Crystal record: Ta6SnSb (Pm-3)

This crystal was built from Ta3Sn (Pm-3n) by making a 1 + 1 superlattice of Sn and Sb (111) planes.

The geometry is from LDA (VASP, 450 eV cutoff) under symmetry constraints. Values from the machine-learned potential PET-OMAD-S follow a separate relaxation.

Computing times, on virtual CPUs of a shared server
Method | k-points | One run
LDA (VASP) | 8×8×8 | 2.3 min on 1 CPU
SCAN (VASP) | 8×8×8 | 7 min on 2 CPUs
PET-OMAD-S | n/a | under 1 s on 1 CPU
One run is the wall time to compute the 8-atom cell from scratch, at fixed geometry with those k-points, plus any analysis of its bands, orbitals and charges, which differs between methods.

The density of states is a broadened average over interpolated bands, and can be 20% or more from the value at the Fermi level itself. The orbitals' densities at the program's own Fermi level add up to more than the LDA density of states. Two such values in three are over 10% too low, and some by half.

The crystal is cubic, Pm-3 (No. 200), with a = 5.221 Å. Its sites are Sb 1a (0, 0, 0); Sn 1b (1/2, 1/2, 1/2); Ta 6g (0, 0.249, 1/2).

Property | LDA | PET-OMAD-S
Formation energy (eV/atom) | −0.118 | −0.123
Volume per atom (Å³) | 17.79 | 18.05
Bulk modulus (GPa) | n/a | 184
Density of states within 0.4 eV of E_F (states/eV per atom) | 0.67 | n/a

It has no band gap in LDA, and the states at the Fermi level are mainly Ta d.

At 0 K, PET-OMAD-S finds no imaginary vibration in a supercell of 64 atoms.